Relaxed structures: NaCNS

Films of NaCNS were cut with (010) or (110) faces. Each has the bulk's composition, and bare surfaces. The in-plane lattice was held at the bulk's, and all atoms relaxed.

NaCNS (Pnma), relaxed in HSE06:
{"group": "Pnma", "cell": {"a": 13.483, "b": 4.101, "c": 5.668}, "sites": [["C", "4c", 0.116, 0.75, 0.635], ["N", "4c", 0.0679, 0.75, 0.8072], ["Na", "4c", 0.1054, 0.25, 0.0715], ["S", "4c", 0.1843, 0.75, 0.3972]]}

NaCNS (Pnma), relaxed in PBEsol:
{"group": "Pnma", "cell": {"a": 13.428, "b": 4.02, "c": 5.574}, "sites": [["C", "4c", 0.118, 0.75, 0.6278], ["N", "4c", 0.0678, 0.75, 0.803], ["Na", "4c", 0.1036, 0.25, 0.0664], ["S", "4c", 0.1881, 0.75, 0.3889]]}

NaCNS (Pnma), relaxed in r2SCAN:
{"group": "Pnma", "cell": {"a": 13.341, "b": 4.019, "c": 5.611}, "sites": [["C", "4c", 0.1154, 0.75, 0.6236], ["N", "4c", 0.066, 0.75, 0.7977], ["Na", "4c", 0.1047, 0.25, 0.0589], ["S", "4c", 0.1854, 0.75, 0.3859]]}

NaCNS (Pnma), relaxed in r2SCAN+D3(BJ):
{"group": "Pnma", "cell": {"a": 13.185, "b": 3.964, "c": 5.556}, "sites": [["C", "4c", 0.1144, 0.75, 0.6124], ["N", "4c", 0.0638, 0.75, 0.7872], ["Na", "4c", 0.1047, 0.25, 0.0505], ["S", "4c", 0.1863, 0.75, 0.3744]]}

The (010) surface of NaCNS (Pnma), 10.0 Å film, relaxed in HSE06:
40
Lattice="5.668 0 0 0 13.4865 0 0 0 21.032" pbc="T T F"
S 2.329 2.579 6.184
S 0.505 9.322 6.184
C 3.575 1.556 6.465
C 4.927 8.299 6.465
N 4.444 0.798 6.668
Na 3.268 5.319 6.694
N 4.058 7.541 6.668
Na 5.234 12.062 6.694
Na 0.5 1.477 8.358
Na 2.334 8.22 8.358
S 5.078 4.209 8.524
C 0.719 5.182 8.498
N 1.673 5.86 8.485
S 3.424 10.953 8.524
C 2.115 11.926 8.498
N 1.161 12.604 8.485
N 4.631 0.938 10.516
C 3.653 1.58 10.516
S 2.292 2.489 10.516
Na 3.185 5.377 10.516
N 3.871 7.681 10.516
C 4.849 8.323 10.516
S 0.542 9.232 10.516
Na 5.317 12.12 10.516
S 5.078 4.209 12.508
C 0.719 5.182 12.534
N 1.673 5.86 12.547
S 3.424 10.953 12.508
C 2.115 11.926 12.534
N 1.161 12.604 12.547
Na 0.5 1.477 12.674
Na 2.334 8.22 12.674
Na 3.268 5.319 14.338
Na 5.234 12.062 14.338
N 4.444 0.798 14.364
N 4.058 7.541 14.364
C 3.575 1.556 14.567
C 4.927 8.299 14.567
S 2.329 2.579 14.848
S 0.505 9.322 14.848

The (010) surface of NaCNS (Pnma), 10.0 Å film, relaxed in PBEsol:
40
Lattice="5.5743 0 0 0 13.4307 0 0 0 21.032" pbc="T T F"
S 2.232 2.597 6.28
S 0.555 9.313 6.28
C 3.471 1.563 6.542
C 4.89 8.279 6.542
N 4.344 0.786 6.731
Na 3.197 5.31 6.741
N 4.017 7.501 6.731
Na 5.165 12.025 6.741
Na 0.471 1.443 8.41
Na 2.316 8.159 8.41
C 0.663 5.132 8.538
N 1.619 5.833 8.515
C 2.124 11.847 8.538
N 1.168 12.548 8.515
S 4.942 4.144 8.581
S 3.42 10.86 8.581
N 4.566 0.949 10.516
C 3.58 1.606 10.516
S 2.227 2.523 10.516
Na 3.095 5.382 10.516
N 3.796 7.664 10.516
C 4.782 8.322 10.516
S 0.56 9.238 10.516
Na 5.267 12.098 10.516
S 4.942 4.144 12.451
C 0.663 5.132 12.494
N 1.619 5.833 12.517
S 3.42 10.86 12.451
C 2.124 11.847 12.494
N 1.168 12.548 12.517
Na 0.471 1.443 12.622
Na 2.316 8.159 12.622
N 4.344 0.786 14.301
Na 3.197 5.31 14.291
N 4.017 7.501 14.301
Na 5.165 12.025 14.291
C 3.471 1.563 14.49
C 4.89 8.279 14.49
S 2.232 2.597 14.752
S 0.555 9.313 14.752

The (010) surface of NaCNS (Pnma), 10.0 Å film, relaxed in r2SCAN:
40
Lattice="5.6102 0 0 0 13.3416 0 0 0 21.032" pbc="T T F"
S 2.213 2.541 6.282
S 0.592 9.212 6.282
C 3.463 1.529 6.564
C 4.952 8.2 6.564
Na 3.166 5.277 6.731
Na 5.249 11.948 6.731
N 4.343 0.774 6.765
N 4.072 7.445 6.765
Na 0.43 1.451 8.431
Na 2.375 8.122 8.431
C 0.652 5.135 8.538
N 1.61 5.82 8.529
C 2.153 11.806 8.538
N 1.195 12.491 8.529
S 4.963 4.156 8.557
S 3.452 10.827 8.557
N 4.558 0.92 10.516
C 3.574 1.565 10.516
S 2.223 2.479 10.516
Na 3.095 5.326 10.516
N 3.857 7.59 10.516
C 4.841 8.236 10.516
S 0.582 9.15 10.516
Na 5.321 11.997 10.516
S 4.963 4.156 12.475
C 0.652 5.135 12.494
N 1.61 5.82 12.503
S 3.452 10.827 12.475
C 2.153 11.806 12.494
N 1.195 12.491 12.503
Na 0.43 1.451 12.601
Na 2.375 8.122 12.601
N 4.343 0.774 14.267
Na 3.166 5.277 14.301
N 4.072 7.445 14.267
Na 5.249 11.948 14.301
C 3.463 1.529 14.468
C 4.952 8.2 14.468
S 2.213 2.541 14.75
S 0.592 9.212 14.75

The (010) surface of NaCNS (Pnma), 10.0 Å film, relaxed in r2SCAN+D3(BJ):
40
Lattice="5.5558 0 0 0 13.1857 0 0 0 21.032" pbc="T T F"
S 2.122 2.501 6.304
S 0.656 9.094 6.304
C 3.38 1.498 6.585
C 4.954 8.091 6.585
Na 3.083 5.218 6.735
Na 5.25 11.811 6.735
N 4.265 0.75 6.785
N 4.069 7.343 6.785
Na 0.384 1.439 8.454
N 1.55 5.777 8.545
Na 2.394 8.031 8.454
N 1.228 12.37 8.545
S 4.855 4.106 8.575
C 0.594 5.09 8.556
S 3.479 10.699 8.575
C 2.184 11.683 8.556
N 4.462 0.887 10.516
C 3.482 1.537 10.516
S 2.139 2.461 10.516
Na 3.022 5.264 10.516
N 3.871 7.48 10.516
C 4.852 8.13 10.516
S 0.639 9.054 10.516
Na 5.311 11.856 10.516
S 4.855 4.106 12.457
C 0.594 5.09 12.476
N 1.55 5.777 12.487
S 3.479 10.699 12.457
C 2.184 11.683 12.476
N 1.228 12.37 12.487
Na 0.384 1.439 12.578
Na 2.394 8.031 12.578
N 4.265 0.75 14.247
N 4.069 7.343 14.247
Na 3.083 5.218 14.297
Na 5.25 11.811 14.297
C 3.38 1.498 14.447
C 4.954 8.091 14.447
S 2.122 2.501 14.728
S 0.656 9.094 14.728

The (110) surface of NaCNS (Pnma), 9.6 Å film, relaxed in HSE06:
40
Lattice="14.0961 0 0 0 5.668 0 0 0 22.1448" pbc="T T F"
S 5.444 1.147 6.223
C 5.421 5.365 6.973
Na 12.128 0.437 7.086
N 5.392 4.329 7.517
S 1.602 3.522 7.634
C 0.665 2.196 7.748
N 14.074 1.25 7.825
Na 7.214 2.888 7.785
S 10.098 2.126 7.996
C 11.004 3.445 8.353
Na 4.203 2.5 8.586
N 11.642 4.39 8.613
Na 0.11 5.165 9.537
C 7.083 0.555 9.744
N 6.427 1.52 9.656
S 8.027 4.895 9.88
S 2.747 0.526 10.347
Na 10.713 0.255 10.597
C 3.601 4.85 10.717
N 4.192 3.874 10.982
N 12.905 1.04 11.163
C 13.496 2.016 11.428
Na 6.384 3.089 11.548
S 0.254 3.36 11.798
S 9.07 2.061 12.264
C 10.015 3.389 12.4
N 10.67 4.354 12.489
Na 2.891 2.331 12.607
N 5.455 1.556 13.532
Na 12.894 5.334 13.559
C 6.093 0.611 13.792
S 6.999 4.96 14.149
N 3.023 4.084 14.32
Na 9.883 0.054 14.36
C 2.336 5.03 14.397
S 1.399 0.688 14.511
N 11.705 1.495 14.628
Na 4.969 3.271 15.058
C 11.676 2.531 15.172
S 11.653 3.981 15.922

The (110) surface of NaCNS (Pnma), 9.6 Å film, relaxed in PBEsol:
40
Lattice="14.0188 0 0 0 5.5743 0 0 0 22.1448" pbc="T T F"
S 5.418 1.178 6.239
C 5.404 5.317 7.015
Na 12.051 0.392 7.134
N 5.377 4.279 7.585
S 1.619 3.519 7.722
C 0.657 2.211 7.805
Na 7.183 2.834 7.814
N 13.961 1.266 7.859
S 10.026 2.016 8.167
C 10.96 3.328 8.467
Na 4.202 2.47 8.648
N 11.625 4.281 8.694
Na 0.047 5.096 9.569
C 7.067 0.503 9.743
N 6.384 1.466 9.654
S 8.035 4.766 9.879
S 2.681 0.553 10.317
Na 10.681 0.238 10.627
C 3.548 4.794 10.682
N 4.158 3.812 10.947
N 12.845 1.025 11.198
C 13.455 2.007 11.462
Na 6.323 3.025 11.517
S 0.303 3.341 11.828
S 8.969 1.979 12.266
C 9.936 3.29 12.401
N 10.619 4.253 12.491
Na 2.937 2.309 12.576
N 5.379 1.494 13.45
Na 12.801 5.257 13.497
C 6.043 0.541 13.678
S 6.977 4.803 13.978
Na 9.82 0.047 14.331
N 3.042 4.053 14.286
C 2.327 4.998 14.339
S 1.365 0.732 14.423
N 11.626 1.492 14.56
Na 4.953 3.179 15.011
C 11.6 2.53 15.13
S 11.585 3.966 15.905

The (110) surface of NaCNS (Pnma), 9.6 Å film, relaxed in r2SCAN:
40
Lattice="13.9336 0 0 0 5.6102 0 0 0 22.1448" pbc="T T F"
S 5.344 1.167 6.26
C 5.33 5.34 7.028
Na 11.98 0.308 7.114
N 5.307 4.308 7.591
S 1.54 3.55 7.684
C 0.59 2.238 7.81
Na 7.119 2.854 7.828
N 13.825 1.294 7.895
S 10.001 2.035 8.151
C 10.934 3.334 8.497
Na 4.135 2.501 8.659
N 11.587 4.278 8.753
Na 0.031 5.145 9.587
C 6.993 0.52 9.749
N 6.32 1.481 9.671
S 7.957 4.818 9.867
S 2.666 0.558 10.324
Na 10.605 0.243 10.611
C 3.537 4.837 10.677
N 4.143 3.86 10.932
N 12.757 1.055 11.213
C 13.362 2.032 11.467
Na 6.295 3.048 11.533
S 0.301 3.363 11.821
S 8.943 2.013 12.278
C 9.907 3.325 12.396
N 10.58 4.286 12.474
Na 2.935 2.34 12.558
N 5.313 1.473 13.392
Na 12.765 5.306 13.486
C 5.966 0.529 13.648
S 6.899 4.84 13.994
N 3.075 4.099 14.249
Na 9.781 0.049 14.317
C 2.376 5.043 14.334
S 1.426 0.745 14.46
N 11.593 1.503 14.554
Na 4.92 3.113 15.031
C 11.57 2.535 15.116
S 11.556 3.972 15.885

The (110) surface of NaCNS (Pnma), 9.6 Å film, relaxed in r2SCAN+D3(BJ):
40
Lattice="13.7683 0 0 0 5.5558 0 0 0 22.1448" pbc="T T F"
S 5.251 1.187 6.262
C 5.25 5.311 7.038
Na 11.862 0.219 7.11
N 5.239 4.283 7.61
S 1.505 3.572 7.684
C 0.562 2.256 7.817
Na 7.039 2.817 7.844
N 13.637 1.309 7.908
S 9.885 1.956 8.167
C 10.818 3.248 8.534
Na 4.07 2.494 8.674
N 11.47 4.189 8.804
Na 0.013 5.12 9.608
N 6.217 1.444 9.675
C 6.893 0.485 9.76
S 7.862 4.734 9.887
S 2.611 0.6 10.32
Na 10.479 0.219 10.605
C 3.495 4.834 10.674
N 4.107 3.862 10.93
N 12.593 1.084 11.215
C 13.204 2.057 11.471
Na 6.22 2.996 11.539
S 0.32 3.378 11.824
S 8.837 1.956 12.258
C 9.806 3.263 12.385
Na 2.918 2.342 12.537
N 10.482 4.222 12.47
N 5.229 1.411 13.341
Na 12.63 5.272 13.471
C 5.881 0.47 13.611
S 6.815 4.734 13.978
N 3.063 4.087 14.237
Na 9.661 0.039 14.301
C 2.369 5.034 14.328
S 1.426 0.794 14.461
N 11.461 1.505 14.535
Na 4.838 2.997 15.034
C 11.45 2.533 15.107
S 11.449 3.965 15.883
